Tetragonal TiMo2N from first principles

This crystal was derived from TiV2N (P4/nmm) by replacing V by Mo.

How was it computed?
Our DFT code relaxed the cell in r2SCAN, with our DFT code's soft PAW datasets, plane waves to 500 eV, Gaussian smearing of 0.1 eV. A copy was also relaxed with the hybrid HSE06 (our DFT code) and PBEsol (our DFT code).

Computing times, on virtual CPUs of a shared AMD EPYC server
Method | k-points | One run
r2SCAN (our DFT code) | 13×13×4 | 48 s on 1 CPU
PBEsol (our DFT code) | 13×13×4 | 30 s on 1 CPU
SCAN (VASP) | 13×13×4 | not given
HSE06 (our DFT code) | 11×11×3 | 28 s on 6 CPUs
HISS (our DFT code) | 11×11×3 | 55 s on 4 CPUs
One run is the wall time to compute the 8-atom cell from scratch, at fixed geometry with those k-points, plus any analysis of its bands, orbitals and charges, which differs between methods.

The resistivity is only the part that phonons cause in a perfect, ordered crystal, by the Boltzmann equation with harmonic phonons and no thermal expansion. In tests, half of 74 compounds measured 1.1 to 2 times r2SCAN's value, or 1.2 to 2.1 times PBEsol's, in part from their defects. A quarter measured more, carbides often several times as much, and a few about a third less than was computed. The mean over directions is the inverse of the mean conductivity, and is near a polycrystal's value. HSE06 tends to make a metal's bands too wide and its moments too large, so a GGA is often nearer to measurement.

What does the calculation predict?
Method | Formation energy (eV/atom) | Volume per atom (Å³) | Resistivity from phonons at 300 K (mean over directions), in μΩ cm | Bulk modulus (GPa)
r2SCAN | −0.868 | 12.77 | 36.5 | n/a
HSE06 | −0.816 | 12.57 | n/a | n/a
PBEsol | −0.872 | 12.53 | 27.2 | 263

It has no band gap in r2SCAN, and the states at the Fermi level are mainly Mo d and Ti d. It has none in HSE06 or HISS either.

What is known of its stability?
At 0 K, r2SCAN finds no imaginary vibration in a supercell of 256 atoms.

Where are the atoms?
The crystal is tetragonal (P4/nmm). Its primitive cell in fractional coordinates:
a, b, c = 3.078, 3.078, 10.782 Å; α, β, γ = 90°, 90°, 90°
N 0.5 0 0.9093
N 0 0.5 0.0907
Ti 0.5 0 0.0986
Ti 0 0.5 0.9014
Mo 0.5 0 0.4225
Mo 0 0.5 0.5775
Mo 0.5 0 0.715
Mo 0 0.5 0.285